Crystal record: Ti3Si3Mo2Ru4 (I4/mmm)

This crystal was built from Ti3MoRu2 (P4/mmm) by replacing 50% of the Ti by Si in an ordered pattern.

r2SCAN: meta-GGA DFT (our DFT code), gave the structure
HSE06: hybrid DFT (our DFT code), relaxed for itself
PBEsol: plane-wave DFT (our DFT code), relaxed for itself

Computing times, on virtual CPUs of a shared AMD EPYC server
Method | k-points | One run
r2SCAN (our DFT code) | 8×8×8 | 77 s on 1 CPU
PBEsol (our DFT code) | 8×8×8 | 60 s on 1 CPU
r2SCAN+SOC (our DFT code) | 8×8×8 | 72 s on 4 CPUs
MS0 (VASP) | 8×8×8 | not given
HSE06 (our DFT code) | 8×8×8 | 41 s on 16 CPUs
One run is the wall time to compute the 12-atom cell from scratch, at fixed geometry with those k-points, plus any analysis of its bands, orbitals and charges, which differs between methods.

HSE06 tends to make a metal's bands too wide and its moments too large, so a GGA is often nearer to measurement. The density of states is a broadened average over interpolated bands, and can be 20% or more from the value at the Fermi level itself.

The crystal is tetragonal (I4/mmm). Its primitive cell in extended XYZ format, in Å:
12
Lattice="-2.9812 2.9812 0 -2.9812 -2.9812 0 2.9812 0 9.2805" pbc="T T T"
Si 0 0 0
Si -2.981 0 2.984
Si 0 0 6.297
Ti -2.981 0 0
Ti 0 0 2.972
Ti -2.981 0 6.308
Mo -1.491 -1.491 4.64
Mo -1.491 1.491 4.64
Ru -1.491 -1.491 1.493
Ru -1.491 1.491 1.493
Ru -1.491 -1.491 7.788
Ru -1.491 1.491 7.788

Property | r2SCAN | HSE06 | PBEsol
Formation energy (eV/atom) | −0.685 | −0.811 | −0.669
Volume per atom (Å³) | 13.75 | 13.61 | 13.55
Bulk modulus (GPa) | n/a | n/a | 246
Density of states within 0.4 eV of E_F (states/eV per atom) | 0.51 | 0.37 | 0.55
Shear modulus (GPa) | n/a | n/a | 103

It has no band gap in r2SCAN, and the states at the Fermi level are mainly Mo d and Ti d. It has none in HSE06 either. The machine-learned potential SevenNet-0 disagrees on the shear modulus, giving 51 GPa.

At 0 K, r2SCAN finds no imaginary vibration at the zone centre, though HSE06 finds it unstable, with imaginary vibration at the zone centre (down to 101i cm⁻¹). Its r2SCAN energy of mixing from Ti3MoRu2 and Si3MoRu2 in the P4/mmm structure is −175 meV/atom.